Relaxed structures: ThNi

The outermost plane of Th on both faces of a (100) film of ThNi was replaced by Zr, La or Hf. The film has 16 atoms in its cell. They relaxed, at the in-plane lattice that an earlier step gave it.

A (100) film of ThNi, about 14 Å thick, relaxed in PBEsol:
16
Lattice="4.1658 0 0 0 5.6859 0 0 0 25.9057" pbc="T T F"
Th 3.124 1.262 6.635
Ni 3.124 4.353 7.606
Ni 1.041 0.244 7.902
Th 1.041 3.062 8.966
Th 3.124 0.217 10.016
Ni 3.124 3.002 11.016
Ni 1.041 1.532 11.5
Th 1.041 4.284 12.45
Th 3.124 1.401 13.455
Ni 3.124 4.154 14.406
Ni 1.041 2.684 14.889
Th 1.041 5.469 15.89
Th 3.124 2.624 16.939
Ni 3.124 5.442 18.004
Ni 1.041 1.333 18.299
Th 1.041 4.424 19.27

A (100) film of ThNi, about 14 Å thick, relaxed in r2SCAN:
16
Lattice="4.1658 0 0 0 5.6859 0 0 0 25.9057" pbc="T T F"
Th 3.124 1.23 6.408
Ni 3.124 4.346 7.409
Ni 1.041 0.272 7.732
Th 1.041 3.108 8.793
Th 3.124 0.285 9.904
Ni 3.124 3.039 10.936
Ni 1.041 1.437 11.479
Th 1.041 4.227 12.416
Th 3.124 1.459 13.49
Ni 3.124 4.249 14.427
Ni 1.041 2.647 14.97
Th 1.041 5.401 16.002
Th 3.124 2.578 17.113
Ni 3.124 5.414 18.174
Ni 1.041 1.339 18.497
Th 1.041 4.456 19.497

A (100) film of ThNi, about 14 Å thick, with Zr for the outermost Th, relaxed in PBEsol:
16
Lattice="4.1658 0 0 0 5.6859 0 0 0 25.6353" pbc="T T F"
Zr 3.124 1.236 6.784
Ni 3.124 4.399 7.516
Ni 1.041 0.24 7.795
Th 1.041 3.045 8.795
Th 3.124 0.217 9.883
Ni 3.124 3.003 10.885
Ni 1.041 1.521 11.376
Th 1.041 4.274 12.308
Th 3.124 1.412 13.328
Ni 3.124 4.165 14.259
Ni 1.041 2.683 14.75
Th 1.041 5.469 15.752
Th 3.124 2.641 16.84
Ni 3.124 5.446 17.84
Ni 1.041 1.287 18.119
Zr 1.041 4.45 18.851

A (100) film of ThNi, about 14 Å thick, with Zr for the outermost Th, relaxed in r2SCAN:
16
Lattice="4.1658 0 0 0 5.6859 0 0 0 25.6353" pbc="T T F"
Zr 3.124 1.213 6.575
Ni 3.124 4.377 7.308
Ni 1.041 0.245 7.625
Th 1.041 3.071 8.622
Th 3.124 0.279 9.771
Ni 3.124 3.043 10.806
Ni 1.041 1.418 11.355
Th 1.041 4.218 12.275
Th 3.124 1.468 13.36
Ni 3.124 4.268 14.28
Ni 1.041 2.643 14.829
Th 1.041 5.407 15.864
Th 3.124 2.615 17.013
Ni 3.124 5.441 18.01
Ni 1.041 1.309 18.327
Zr 1.041 4.473 19.06

A (100) film of ThNi, about 14 Å thick, with La for the outermost Th, relaxed in PBEsol:
16
Lattice="4.1658 0 0 0 5.6859 0 0 0 25.6353" pbc="T T F"
La 3.124 1.365 6.421
Ni 3.124 4.462 7.569
Ni 1.041 0.38 7.896
Th 1.041 3.14 8.857
Th 3.124 0.247 9.899
Ni 3.124 3.009 10.872
Ni 1.041 1.58 11.37
Th 1.041 4.301 12.32
Th 3.124 1.385 13.316
Ni 3.124 4.106 14.266
Ni 1.041 2.677 14.763
Th 1.041 5.439 15.736
Th 3.124 2.545 16.779
Ni 3.124 5.306 17.74
Ni 1.041 1.224 18.066
La 1.041 4.321 19.214

A (100) film of ThNi, about 14 Å thick, with La for the outermost Th, relaxed in r2SCAN:
16
Lattice="4.1658 0 0 0 5.6859 0 0 0 25.6353" pbc="T T F"
La 3.124 1.365 6.172
Ni 3.124 4.485 7.374
Ni 1.041 0.421 7.716
Th 1.041 3.199 8.681
Th 3.124 0.331 9.754
Ni 3.124 3.049 10.779
Ni 1.041 1.439 11.368
Th 1.041 4.223 12.296
Th 3.124 1.463 13.34
Ni 3.124 4.247 14.267
Ni 1.041 2.637 14.857
Th 1.041 5.355 15.881
Th 3.124 2.487 16.954
Ni 3.124 5.265 17.919
Ni 1.041 1.201 18.261
La 1.041 4.321 19.463

A (100) film of ThNi, about 14 Å thick, with Hf for the outermost Th, relaxed in PBEsol:
16
Lattice="4.1658 0 0 0 5.6859 0 0 0 25.6353" pbc="T T F"
Hf 3.124 1.264 6.81
Ni 3.124 4.407 7.494
Ni 1.041 0.26 7.783
Th 1.041 3.033 8.797
Th 3.124 0.202 9.877
Ni 3.124 2.989 10.88
Ni 1.041 1.507 11.375
Th 1.041 4.274 12.306
Th 3.124 1.412 13.33
Ni 3.124 4.179 14.26
Ni 1.041 2.697 14.755
Th 1.041 5.484 15.759
Th 3.124 2.652 16.839
Ni 3.124 5.426 17.853
Ni 1.041 1.278 18.141
Hf 1.041 4.422 18.825

A (100) film of ThNi, about 14 Å thick, with Hf for the outermost Th, relaxed in r2SCAN:
16
Lattice="4.1658 0 0 0 5.6859 0 0 0 25.6353" pbc="T T F"
Hf 3.124 1.251 6.616
Ni 3.124 4.384 7.284
Ni 1.041 0.267 7.615
Th 1.041 3.065 8.622
Th 3.124 0.271 9.767
Ni 3.124 3.033 10.807
Ni 1.041 1.411 11.354
Th 1.041 4.219 12.273
Th 3.124 1.467 13.362
Ni 3.124 4.275 14.282
Ni 1.041 2.653 14.829
Th 1.041 5.415 15.869
Th 3.124 2.621 17.014
Ni 3.124 5.419 18.02
Ni 1.041 1.302 18.352
Hf 1.041 4.435 19.02
